Relaxed structures: Ge4S2SeTe

Biaxial strain was applied to Ge4S2SeTe in the (001) plane. Positive strain is tensile. Indices refer to the conventional cell of the ordered crystal (Pm). The atoms and the rest of the lattice relaxed, so that the only stress is the imposed one.

Ge4S2SeTe (Pm), relaxed in rev-vdW-DF2 (VASP):
{"group": "Pm", "cell": {"a": 4.46, "b": 3.874, "c": 10.944, "beta": 90.65}, "sites": [["Ge", "1a", 0.6489, 0, 0.6059], ["Ge", "1a", 0.8928, 0, 0.14], ["Ge", "1b", 0.0685, 0.5, 0.8556], ["Ge", "1b", 0.3671, 0.5, 0.3881], ["S", "1a", 0.0161, 0, 0.3586], ["S", "1b", 0.9986, 0.5, 0.636], ["Se", "1b", 0.5046, 0.5, 0.1592], ["Te", "1a", 0.5034, 0, 0.8566]]}

Ge4S2SeTe (Pm), relaxed in LDA (GPAW):
{"group": "Pm", "cell": {"a": 4.283, "b": 3.812, "c": 10.522, "beta": 90.78}, "sites": [["Ge", "1a", 0.6516, 0, 0.5969], ["Ge", "1a", 0.8904, 0, 0.1353], ["Ge", "1b", 0.0661, 0.5, 0.8602], ["Ge", "1b", 0.3688, 0.5, 0.3951], ["S", "1a", 0.0121, 0, 0.3624], ["S", "1b", 0.0055, 0.5, 0.6337], ["Se", "1b", 0.495, 0.5, 0.1587], ["Te", "1a", 0.5105, 0, 0.8577]]}

Ge4S2SeTe (Pm), +1% biaxial strain in the (001) plane, relaxed in rev-vdW-DF2 (VASP):
{"group": "Pm", "cell": {"a": 4.505, "b": 3.913, "c": 10.879, "beta": 90.7}, "sites": [["Ge", "1a", 0.6503, 0, 0.6044], ["Ge", "1a", 0.8916, 0, 0.1401], ["Ge", "1b", 0.0698, 0.5, 0.8567], ["Ge", "1b", 0.3658, 0.5, 0.3889], ["S", "1a", 0.0208, 0, 0.3589], ["S", "1b", 0.9936, 0.5, 0.6362], ["Se", "1b", 0.5092, 0.5, 0.1595], ["Te", "1a", 0.4989, 0, 0.8552]]}

Ge4S2SeTe (Pm), +1% biaxial strain in the (001) plane, relaxed in LDA (GPAW):
{"group": "Pm", "cell": {"a": 4.328, "b": 3.849, "c": 10.441, "beta": 90.79}, "sites": [["Ge", "1a", 0.6551, 0, 0.5944], ["Ge", "1a", 0.8876, 0, 0.1349], ["Ge", "1b", 0.0685, 0.5, 0.862], ["Ge", "1b", 0.3658, 0.5, 0.397], ["S", "1a", 0.0169, 0, 0.3628], ["S", "1b", 0.0007, 0.5, 0.6339], ["Se", "1b", 0.4994, 0.5, 0.1593], ["Te", "1a", 0.5061, 0, 0.8558]]}

Ge4S2SeTe (Pm), +2% biaxial strain in the (001) plane, relaxed in rev-vdW-DF2 (VASP):
{"group": "Pm", "cell": {"a": 4.549, "b": 3.951, "c": 10.801, "beta": 90.7}, "sites": [["Ge", "1a", 0.6529, 0, 0.6024], ["Ge", "1a", 0.89, 0, 0.14], ["Ge", "1b", 0.0714, 0.5, 0.8579], ["Ge", "1b", 0.3635, 0.5, 0.3903], ["S", "1a", 0.025, 0, 0.3593], ["S", "1b", 0.9892, 0.5, 0.6362], ["Se", "1b", 0.5135, 0.5, 0.1602], ["Te", "1a", 0.4945, 0, 0.8538]]}

Ge4S2SeTe (Pm), +2% biaxial strain in the (001) plane, relaxed in LDA (GPAW):
{"group": "Pm", "cell": {"a": 4.371, "b": 3.888, "c": 10.355, "beta": 90.82}, "sites": [["Ge", "1a", 0.6585, 0, 0.5916], ["Ge", "1a", 0.8843, 0, 0.1344], ["Ge", "1b", 0.0715, 0.5, 0.8636], ["Ge", "1b", 0.3627, 0.5, 0.3992], ["S", "1a", 0.0215, 0, 0.3632], ["S", "1b", 0.9959, 0.5, 0.6339], ["Se", "1b", 0.5034, 0.5, 0.16], ["Te", "1a", 0.5022, 0, 0.8542]]}

Ge4S2SeTe (Pm), +3% biaxial strain in the (001) plane, relaxed in rev-vdW-DF2 (VASP):
{"group": "Pm", "cell": {"a": 4.594, "b": 3.99, "c": 10.718, "beta": 90.8}, "sites": [["Ge", "1a", 0.6556, 0, 0.6], ["Ge", "1a", 0.8872, 0, 0.1399], ["Ge", "1b", 0.0738, 0.5, 0.8588], ["Ge", "1b", 0.3614, 0.5, 0.392], ["S", "1a", 0.0294, 0, 0.3599], ["S", "1b", 0.9848, 0.5, 0.636], ["Se", "1b", 0.517, 0.5, 0.1611], ["Te", "1a", 0.4908, 0, 0.8523]]}

Ge4S2SeTe (Pm), +3% biaxial strain in the (001) plane, relaxed in LDA (GPAW):
{"group": "Pm", "cell": {"a": 4.413, "b": 3.926, "c": 10.265, "beta": 90.87}, "sites": [["Ge", "1a", 0.6623, 0, 0.5885], ["Ge", "1a", 0.8806, 0, 0.1337], ["Ge", "1b", 0.0748, 0.5, 0.8652], ["Ge", "1b", 0.3595, 0.5, 0.4016], ["S", "1a", 0.0263, 0, 0.3636], ["S", "1b", 0.991, 0.5, 0.6338], ["Se", "1b", 0.5071, 0.5, 0.161], ["Te", "1a", 0.4983, 0, 0.8525]]}

Ge4S2SeTe (Pm), +3% biaxial strain in the (001) plane, other dimensions held, relaxed in rev-vdW-DF2 (VASP):
{"group": "Pm", "cell": {"a": 4.594, "b": 3.99, "c": 10.95, "beta": 90.68}, "sites": [["Ge", "1a", 0.654, 0, 0.6044], ["Ge", "1a", 0.8885, 0, 0.1436], ["Ge", "1b", 0.0736, 0.5, 0.8541], ["Ge", "1b", 0.3617, 0.5, 0.3886], ["S", "1a", 0.0268, 0, 0.3591], ["S", "1b", 0.9865, 0.5, 0.6359], ["Se", "1b", 0.5161, 0.5, 0.1621], ["Te", "1a", 0.4927, 0, 0.8521]]}

Ge4S2SeTe (Pm), +3% biaxial strain in the (001) plane, other dimensions held, relaxed in LDA (GPAW):
{"group": "Pm", "cell": {"a": 4.414, "b": 3.926, "c": 10.52, "beta": 90.72}, "sites": [["Ge", "1a", 0.6583, 0, 0.5943], ["Ge", "1a", 0.8841, 0, 0.1394], ["Ge", "1b", 0.0736, 0.5, 0.8579], ["Ge", "1b", 0.3608, 0.5, 0.3975], ["S", "1a", 0.0227, 0, 0.3635], ["S", "1b", 0.9931, 0.5, 0.6324], ["Se", "1b", 0.5066, 0.5, 0.1623], ["Te", "1a", 0.501, 0, 0.8526]]}
